Crystal record: SrCa3Pt2Cu2Al8 (Cm)

SrCa3Pt2Cu2Al8 was modelled from Sr2PtCuAl4 (Amm2) by replacing 75% of the Sr by Ca in an ordered pattern.

The geometry is from r2SCAN (500 eV cutoff) under symmetry constraints. Values from the hybrid HSE06 and PBEsol follow a separate relaxation.

Computing times, on virtual CPUs of a shared AMD EPYC server
Method | k-points | One run
r2SCAN | 6×5×5 | 3.8 min on 1 CPU
PBEsol | 6×5×5 | 2 min on 1 CPU
r2SCAN+SOC | 6×5×5 | 2.5 min on 4 CPUs
HSE06 | 6×5×5 | 1.8 min on 8 CPUs
One run is the wall time to compute the 16-atom cell from scratch, at fixed geometry with those k-points, plus any analysis of its bands, orbitals and charges, which differs between methods.

HSE06 tends to make a metal's bands too wide and its moments too large, so a GGA is often nearer to measurement. The density of states is a broadened average over interpolated bands, and can be 20% or more from the value at the Fermi level itself.

The crystal is monoclinic (Cm). Its primitive cell in POSCAR format:
SrCa3Pt2Cu2Al8
1.0
0 2.0846 5.3785
0 -8.336 -0.0009
7.2042 -4.168 -0.0005
Al Cu Ca Sr Pt
8 2 3 1 2
Direct
0.4408 0.2623 0.1915
0.4371 0.765 0.1928
0.4408 0.9538 0.8085
0.4371 0.4577 0.8072
0.7597 0.0337 0.3093
0.7665 0.5381 0.3105
0.7597 0.8429 0.6907
0.7665 0.3486 0.6895
0.6455 0.1592 0.5
0.6576 0.6662 0.5
0.9901 0.9961 0.0029
0.9901 0.499 0.9971
0.2046 0.8021 0.5
0.2005 0.2993 0.5
0.5384 0.1362 0.9968
0.5384 0.6331 0.0032

Formation energy (eV/atom): r2SCAN gives −0.630, HSE06 gives −0.617, PBEsol gives −0.577
Volume per atom (Å³): r2SCAN gives 20.19, HSE06 gives 20.24, PBEsol gives 19.56
Density of states within 0.4 eV of E_F (states/eV per atom): r2SCAN gives 0.38, HSE06 gives 0.33, PBEsol gives 0.41

It has no band gap in r2SCAN, and the states at the Fermi level are mainly Al p. It has none in HSE06 either.

At 0 K, the machine-learned potential PET-OMat-S finds no imaginary vibration in a supercell of 32 atoms. Its r2SCAN energy of mixing from Sr2PtCuAl4 and Ca2PtCuAl4 in the Amm2 structure is +7 meV/atom.